Relaxed structures: Cd2SSe

In Cd2SSe, a fraction x of the Se atoms was replaced by Te. Every composition used one cell of 8 atoms with 2 of these sites, and the atoms and the lattice relaxed.

Cd2SSe (I-42d), relaxed in HSE06 (VASP):
{"group": "I-42d", "cell": {"a": 6.014, "c": 12.037}, "sites": [["Cd", "8d", 0.2358, 0.75, 0.625], ["S", "4b", 0, 0, 0.5], ["Se", "4a", 0, 0, 0]]}

Cd2SSe (I-42d), relaxed in PBEsol (VASP):
{"group": "I-42d", "cell": {"a": 5.962, "c": 11.909}, "sites": [["Cd", "8d", 0.2352, 0.75, 0.625], ["S", "4b", 0, 0, 0.5], ["Se", "4a", 0, 0, 0]]}

Cd2SSe (I-42d), relaxed in vdW-DF3-opt2 (Quantum ESPRESSO):
{"group": "I-42d", "cell": {"a": 6.015, "c": 12.015}, "sites": [["Cd", "8d", 0.2353, 0.75, 0.625], ["S", "4b", 0, 0, 0.5], ["Se", "4a", 0, 0, 0]]}

Cd2SSe (I-42d), relaxed in LDA (GPAW):
{"group": "I-42d", "cell": {"a": 5.875, "c": 11.737}, "sites": [["Cd", "8d", 0.2351, 0.75, 0.625], ["S", "4b", 0, 0, 0.5], ["Se", "4a", 0, 0, 0]]}

Cd4S2TeSe (I-4), relaxed in vdW-DF3-opt2 (Quantum ESPRESSO):
{"group": "I-4", "cell": {"a": 6.123, "c": 12.191}, "sites": [["Cd", "8g", 0.2245, 0.7394, 0.6205], ["S", "2b", 0, 0, 0.5], ["S", "2d", 0, 0.5, 0.75], ["Se", "2a", 0, 0, 0], ["Te", "2c", 0, 0.5, 0.25]]}

Cd4S2TeSe (I-4), relaxed in LDA (GPAW):
{"group": "I-4", "cell": {"a": 5.975, "c": 11.904}, "sites": [["Cd", "8g", 0.2248, 0.7399, 0.6207], ["S", "2b", 0, 0, 0.5], ["S", "2d", 0, 0.5, 0.75], ["Se", "2a", 0, 0, 0], ["Te", "2c", 0, 0.5, 0.25]]}
